Relaxed structures: LaZnSbO

In LaZnSbO, every Zn atom was replaced by Be, Mn or Cu. Each began in the structure of LaZnSbO, and the atoms and the lattice relaxed within its symmetry.

LaMnSbO (P4/nmm), spin-polarized, not the ground state, relaxed in PBE (VASP):
{"group": "P4/nmm", "origin": 2, "cell": {"a": 4.211, "c": 9.571}, "sites": [["La", "2c", 0.25, 0.25, 0.8786], ["Mn", "2b", 0.25, 0.75, 0.5], ["O", "2a", 0.25, 0.75, 0], ["Sb", "2c", 0.25, 0.25, 0.3263]]}

LaCuSbO (P4/nmm), relaxed in PBE (VASP):
{"group": "P4/nmm", "origin": 2, "cell": {"a": 4.087, "c": 9.991}, "sites": [["Cu", "2b", 0.25, 0.75, 0.5], ["La", "2c", 0.25, 0.25, 0.8779], ["O", "2a", 0.25, 0.75, 0], ["Sb", "2c", 0.25, 0.25, 0.3324]]}

LaMnSbO (P4/nmm), held on the lattice of LaZnSbO, spin-polarized, relaxed in PBE (VASP):
{"group": "P4/nmm", "origin": 2, "cell": {"a": 4.249, "c": 9.633}, "sites": [["La", "2c", 0.25, 0.25, 0.8807], ["Mn", "2b", 0.25, 0.75, 0.5], ["O", "2a", 0.25, 0.75, 0], ["Sb", "2c", 0.25, 0.25, 0.3261]]}
